Crystal record: Nb2W2Mo (R3m)

This crystal was built from Ta2W2Mo (R3m; itself made from W by substitution) by replacing Ta by Nb.

PBEsol: plane-wave DFT (Quantum ESPRESSO), gave the structure
PET-OMat-S: machine-learned potential, relaxed for itself
LAK: meta-GGA DFT (VASP), relaxed for itself

Computing times, on virtual CPUs of a shared server
Method | k-points | One run
PBEsol (Quantum ESPRESSO) | 11×11×11 | 1.9 min on 8 CPUs
LAK (VASP) | 11×11×11 | not given
PET-OMat-S | n/a | under 1 s on 1 CPU
One run is the wall time to compute the 5-atom cell from scratch, at fixed geometry with those k-points, plus any analysis of its bands, orbitals and charges, which differs between methods.

The density of states is a broadened average over interpolated bands, and can be 20% or more from the value at the Fermi level itself.

Property | PBEsol | PET-OMat-S | LAK
Formation energy (eV/atom) | −0.088 | −0.063 | n/a
Volume per atom (Å³) | 16.18 | 16.81 | 17.22
Bulk modulus (GPa) | n/a | 237 | n/a
Density of states at E_F (states/eV per atom) | 0.50 | n/a | 0.52

It has no band gap in PBEsol, and the states at the Fermi level are mainly Nb d and W d.

At 0 K, PET-OMat-S finds no imaginary vibration in a supercell of 40 atoms.

{"space_group": "R3m (No. 160, hexagonal axes)", "abc_angstrom": [4.506, 4.506, 13.801], "angles": [90, 90, 120], "sites": [["Mo", "3a", 0, 0, 0.4], ["Nb", "3a", 0, 0, 0.0014], ["Nb", "3a", 0, 0, 0.5982], ["W", "3a", 0, 0, 0.7999], ["W", "3a", 0, 0, 0.2006]]}